Relaxed structures: Cd2Hg2STe3

In Cd2Hg2STe3, every Cd atom was replaced by Mg, Mn, Zn or Pb. Each began in the structure of Cd2Hg2STe3, and the atoms and the lattice relaxed within its symmetry.

Cd2Hg2STe3 (R3m), relaxed in PBEsol (VASP):
{"group": "R3m", "cell": {"a": 4.496, "c": 43.936}, "sites": [["Cd", "3a", 0, 0, 0.0057], ["Cd", "3a", 0, 0, 0.4982], ["Hg", "3a", 0, 0, 0.2523], ["Hg", "3a", 0, 0, 0.7444], ["S", "3a", 0, 0, 0.0631], ["Te", "3a", 0, 0, 0.3158], ["Te", "3a", 0, 0, 0.5619], ["Te", "3a", 0, 0, 0.8086]]}

Cd2Hg2STe3 (R3m), relaxed in optB88-vdW (CP2K):
{"group": "R3m", "cell": {"a": 4.608, "c": 45.015}, "sites": [["Cd", "3a", 0, 0, 0.5021], ["Cd", "3a", 0, 0, 0.994], ["Hg", "3a", 0, 0, 0.256], ["Hg", "3a", 0, 0, 0.7475], ["S", "3a", 0, 0, 0.9369], ["Te", "3a", 0, 0, 0.1915], ["Te", "3a", 0, 0, 0.4383], ["Te", "3a", 0, 0, 0.6837]]}

Mg2Hg2STe3 (R3m), relaxed in PBEsol (VASP):
{"group": "R3m", "cell": {"a": 4.479, "c": 43.393}, "sites": [["Hg", "3a", 0, 0, 0.2562], ["Hg", "3a", 0, 0, 0.7472], ["Mg", "3a", 0, 0, 0.5026], ["Mg", "3a", 0, 0, 0.9938], ["S", "3a", 0, 0, 0.9378], ["Te", "3a", 0, 0, 0.1912], ["Te", "3a", 0, 0, 0.4383], ["Te", "3a", 0, 0, 0.6829]]}

Mn2Hg2STe3 (R3m), spin-polarized, relaxed in PBEsol (VASP):
{"group": "R3m", "cell": {"a": 4.415, "c": 42.49}, "sites": [["Hg", "3a", 0, 0, 0.2532], ["Hg", "3a", 0, 0, 0.7437], ["Mn", "3a", 0, 0, 0.0065], ["Mn", "3a", 0, 0, 0.4971], ["S", "3a", 0, 0, 0.0611], ["Te", "3a", 0, 0, 0.3185], ["Te", "3a", 0, 0, 0.5595], ["Te", "3a", 0, 0, 0.8104]]}

Zn2Hg2STe3 (R3m), relaxed in PBEsol (VASP):
{"group": "R3m", "cell": {"a": 4.339, "c": 42.42}, "sites": [["Hg", "3a", 0, 0, 0.2553], ["Hg", "3a", 0, 0, 0.7464], ["S", "3a", 0, 0, 0.94], ["Te", "3a", 0, 0, 0.1891], ["Te", "3a", 0, 0, 0.441], ["Te", "3a", 0, 0, 0.6812], ["Zn", "3a", 0, 0, 0.5027], ["Zn", "3a", 0, 0, 0.9944]]}

Pb2Hg2STe3 (R3m), unstable to distortion according to a learned potential, relaxed in r2SCAN (our DFT code):
{"group": "R3m", "cell": {"a": 4.453, "c": 52.924}, "sites": [["Hg", "3a", 0, 0, 0.2559], ["Hg", "3a", 0, 0, 0.7467], ["Pb", "3a", 0, 0, 0.5009], ["Pb", "3a", 0, 0, 0.9932], ["S", "3a", 0, 0, 0.9313], ["Te", "3a", 0, 0, 0.1983], ["Te", "3a", 0, 0, 0.4329], ["Te", "3a", 0, 0, 0.6908]]}

Pb2Hg2STe3 (R3m), unstable to distortion according to a learned potential, relaxed in optB88-vdW (CP2K):
{"group": "R3m", "cell": {"a": 4.532, "c": 53.058}, "sites": [["Hg", "3a", 0, 0, 0.2535], ["Hg", "3a", 0, 0, 0.7439], ["Pb", "3a", 0, 0, 0.0074], ["Pb", "3a", 0, 0, 0.4993], ["S", "3a", 0, 0, 0.0681], ["Te", "3a", 0, 0, 0.3098], ["Te", "3a", 0, 0, 0.5661], ["Te", "3a", 0, 0, 0.8019]]}

Zn2Hg2STe3 (R3m), held on the lattice of Cd2Hg2STe3, relaxed in PBEsol (VASP):
{"group": "R3m", "cell": {"a": 4.495, "c": 43.946}, "sites": [["Hg", "3a", 0, 0, 0.2531], ["Hg", "3a", 0, 0, 0.7449], ["S", "3a", 0, 0, 0.0593], ["Te", "3a", 0, 0, 0.3184], ["Te", "3a", 0, 0, 0.5595], ["Te", "3a", 0, 0, 0.8111], ["Zn", "3a", 0, 0, 0.0057], ["Zn", "3a", 0, 0, 0.4979]]}

Zn2Hg2STe3 (R3m), held on the lattice of Cd2Hg2STe3, relaxed in r2SCAN (our DFT code):
{"group": "R3m", "cell": {"a": 4.537, "c": 44.282}, "sites": [["Hg", "3a", 0, 0, 0.2532], ["Hg", "3a", 0, 0, 0.745], ["S", "3a", 0, 0, 0.0591], ["Te", "3a", 0, 0, 0.3185], ["Te", "3a", 0, 0, 0.5594], ["Te", "3a", 0, 0, 0.811], ["Zn", "3a", 0, 0, 0.0058], ["Zn", "3a", 0, 0, 0.498]]}
